Relaxed structures: Sr3Au4Cu2

One point defect at a time was put into Sr3Au4Cu2: Cu vacancy; O interstitial. The perfect cell has 27 atoms. Its lattice was held, and the atoms relaxed.

Sr3Au4Cu2 (C2/m), relaxed in PBEsol:
{"group": "C2/m", "cell": {"a": 11.21, "b": 4.504, "c": 8.806, "beta": 107.44}, "sites": [["Au", "4i", 0.061, 0, 0.3835], ["Au", "4i", 0.2155, 0.5, 0.0667], ["Cu", "4i", 0.111, 0.5, 0.2839], ["Sr", "2a", 0, 0, 0], ["Sr", "4i", 0.1652, 0.5, 0.6677]]}

Sr3Au4Cu2 (C2/m), relaxed in r2SCAN+rVV10:
{"group": "C2/m", "cell": {"a": 11.258, "b": 4.518, "c": 8.841, "beta": 107.43}, "sites": [["Au", "4i", 0.0614, 0, 0.3829], ["Au", "4i", 0.2149, 0.5, 0.0675], ["Cu", "4i", 0.1107, 0.5, 0.2842], ["Sr", "2a", 0, 0, 0], ["Sr", "4i", 0.1649, 0.5, 0.6678]]}

A neutral Cu vacancy in Sr3Au4Cu2 (C2/m), 27-atom cell, relaxed in r2SCAN:
26
Lattice="5.6806 6.802 0.0638 -5.6806 6.802 -0.0638 -2.6827 0 8.4829" pbc="T T T"
Au -3.411 4.516 0.534
Au -3.411 9.088 0.534
Au 2.264 6.802 0.618
Cu 0.491 2.272 2.417
Cu 0.491 6.802 2.421
Cu 0.491 11.332 2.417
Sr -2.775 2.279 2.809
Sr -2.777 6.802 2.808
Sr -2.775 11.325 2.809
Au -0.33 4.545 3.247
Au -6.014 6.802 3.178
Au -0.33 9.059 3.247
Au -2.332 4.499 5.212
Au -2.332 9.105 5.212
Au 3.325 6.802 5.288
Sr -5.585 4.541 5.621
Sr 0.096 2.261 5.685
Sr 0.071 6.802 5.691
Cu -3.188 2.262 6.077
Cu -3.188 11.342 6.077
Au -4.954 6.802 7.9
Au 0.731 4.549 7.95
Au 0.731 9.056 7.95
Sr -8.343 6.802 8.403
Sr -2.684 4.541 8.474
Sr -2.684 9.064 8.474

A neutral Cu vacancy in Sr3Au4Cu2 (C2/m), 27-atom cell, relaxed in PBEsol:
26
Lattice="5.6048 6.7556 0.0342 -5.6048 6.7556 -0.0342 -2.69 0 8.3846" pbc="T T T"
Au -3.353 4.496 0.533
Au -3.353 9.015 0.533
Au 2.261 6.756 0.608
Cu 0.474 2.257 2.373
Cu 0.484 6.756 2.393
Cu 0.474 11.254 2.373
Sr -2.756 2.274 2.79
Sr -2.759 6.756 2.783
Sr -2.756 11.237 2.79
Au -0.351 4.514 3.217
Au -5.974 6.756 3.157
Au -0.351 8.997 3.217
Au -2.332 4.484 5.157
Au 3.25 6.756 5.19
Au -2.332 9.027 5.157
Sr 0.06 2.245 5.606
Sr 0.038 6.756 5.624
Sr 0.06 11.266 5.606
Cu -3.183 2.252 6.01
Cu -3.183 11.259 6.01
Au -4.921 6.756 7.815
Au 0.675 4.514 7.854
Au 0.675 8.997 7.854
Sr -8.269 6.756 8.328
Sr -2.683 4.513 8.38
Sr -2.683 8.999 8.38

A neutral Cu vacancy in Sr3Au4Cu2 (C2/m), 27-atom cell, relaxed in r2SCAN+rVV10:
26
Lattice="5.629 6.7777 0.0348 -5.629 6.7777 -0.0348 -2.7008 0 8.4187" pbc="T T T"
Au -3.377 4.508 0.542
Au -3.377 9.048 0.542
Au 2.257 6.778 0.612
Cu 0.473 2.264 2.386
Cu 0.483 6.778 2.406
Cu 0.473 11.291 2.386
Sr -2.763 2.279 2.799
Sr -2.769 6.778 2.8
Sr -2.763 11.277 2.799
Au -0.345 4.528 3.225
Au -5.987 6.778 3.17
Au -0.345 9.028 3.225
Au -2.344 4.498 5.181
Au 3.257 6.778 5.215
Au -2.344 9.058 5.181
Sr 0.063 2.248 5.63
Sr 0.031 6.778 5.648
Sr 0.063 11.308 5.63
Cu -3.192 2.259 6.033
Cu -3.192 11.297 6.033
Au -4.936 6.778 7.842
Au 0.687 4.528 7.879
Au 0.687 9.027 7.879
Sr -2.695 4.53 8.41
Sr -8.307 6.778 8.362
Sr -2.695 9.025 8.41

A neutral O interstitial in Sr3Au4Cu2 (C2/m), 27-atom cell, relaxed in r2SCAN:
28
Lattice="5.6806 6.802 0.0638 -5.6806 6.802 -0.0638 -2.6827 0 8.4829" pbc="T T T"
Au 2.204 6.835 0.549
Au -3.477 9.036 0.485
Au -3.19 4.535 0.736
Cu 0.439 2.246 2.366
Cu 0.439 6.823 2.366
Cu 0.581 11.337 2.509
Sr 2.871 4.535 2.753
Sr -2.783 6.821 2.78
Sr 2.897 9.051 2.844
Au -6.045 6.772 3.138
Au -0.333 4.535 3.236
Au -0.364 9.099 3.201
Au -2.523 9.033 5.018
Au 3.158 6.839 5.082
Au -2.432 4.535 5.19
Sr -0.01 2.223 5.618
Sr -0.01 6.846 5.618
Sr -0.119 11.337 5.826
Cu -3.344 11.337 5.919
Cu -3.232 2.265 6.022
Cu -3.232 6.804 6.022
O -1.983 11.337 7.301
Au 0.46 4.535 7.781
Au -4.874 6.845 7.922
Au 0.807 9.026 7.986
Sr -2.63 9.301 8.352
Sr -2.63 13.372 8.352
Sr -2.705 4.535 8.459

A neutral O interstitial in Sr3Au4Cu2 (C2/m), 27-atom cell, relaxed in PBEsol:
28
Lattice="5.6048 6.7556 0.0342 -5.6048 6.7556 -0.0342 -2.69 0 8.3846" pbc="T T T"
Sr -0.03 4.504 0.09
Au -3.434 8.921 0.538
Au -3.24 4.504 0.609
Au 2.171 6.842 0.572
Sr -2.53 11.259 2.497
Cu 0.652 11.259 2.496
Cu 0.838 2.237 2.735
Sr -2.531 2.366 2.682
Sr -2.531 6.641 2.682
Cu 0.838 6.771 2.735
Au -5.875 6.737 3.208
Au -0.27 9.026 3.242
Au 0.092 4.504 3.673
Au 2.843 6.804 4.73
Au -2.761 8.959 4.695
Au -2.394 4.504 5.146
Cu -3.598 11.259 5.641
Sr -0.241 2.078 5.698
Sr -0.241 6.929 5.698
Sr -0.277 11.259 5.695
Cu -3.382 2.259 5.806
Cu -3.382 6.748 5.806
O -2.251 11.259 7.023
Au 0.289 4.504 7.663
Au -4.881 6.753 7.806
Au 0.724 9.01 7.84
Sr -2.714 9.239 8.187
Sr -2.714 13.28 8.187

A neutral O interstitial in Sr3Au4Cu2 (C2/m), 27-atom cell, relaxed in r2SCAN+rVV10:
28
Lattice="5.629 6.7777 0.0348 -5.629 6.7777 -0.0348 -2.7008 0 8.4187" pbc="T T T"
Au 2.183 6.816 0.531
Au -3.446 8.999 0.496
Au -3.176 4.518 0.731
Cu 0.445 2.24 2.362
Cu 0.445 6.797 2.362
Cu 0.577 11.296 2.492
Sr 2.859 4.518 2.693
Sr -2.756 2.251 2.765
Sr -2.756 6.786 2.765
Au -5.998 6.748 3.143
Au -0.369 9.067 3.178
Au -0.305 4.518 3.252
Au 3.09 6.813 5.006
Au -2.538 9.002 4.971
Au -2.433 4.518 5.156
Sr -0.052 2.196 5.581
Sr -0.052 6.841 5.581
Cu -3.379 11.296 5.848
Sr -0.152 11.296 5.763
Cu -3.241 2.257 5.978
Cu -3.241 6.78 5.978
O -2.022 11.296 7.229
Au 0.407 4.518 7.703
Au -4.87 6.814 7.877
Au 0.759 9.001 7.912
Sr -2.66 9.261 8.287
Sr -2.66 13.331 8.287
Sr -2.725 4.518 8.41
